Relaxed structures: La2FeAlO6

In La2FeAlO6, every Al atom was replaced by Sc, Ga or Bi. Each began in the structure of La2FeAlO6, and the atoms and the lattice relaxed within its symmetry.

La2FeScO6 (R-3), spin-polarized, not the ground state, relaxed in PBE:
{"group": "R-3", "cell": {"a": 5.726, "c": 13.721}, "sites": [["Fe", "3a", 0, 0, 0], ["La", "6c", 0, 0, 0.247], ["O", "18f", 0.0067, 0.4187, 0.7499], ["Sc", "3b", 0, 0, 0.5]]}

La2FeGaO6 (R-3), held on the lattice of La2FeAlO6, spin-polarized, relaxed in PBE:
{"group": "R-3", "cell": {"a": 5.537, "c": 13.366}, "sites": [["Fe", "3a", 0, 0, 0], ["Ga", "3b", 0, 0, 0.5], ["La", "6c", 0, 0, 0.2504], ["O", "18f", 0.0027, 0.5708, 0.2497]]}
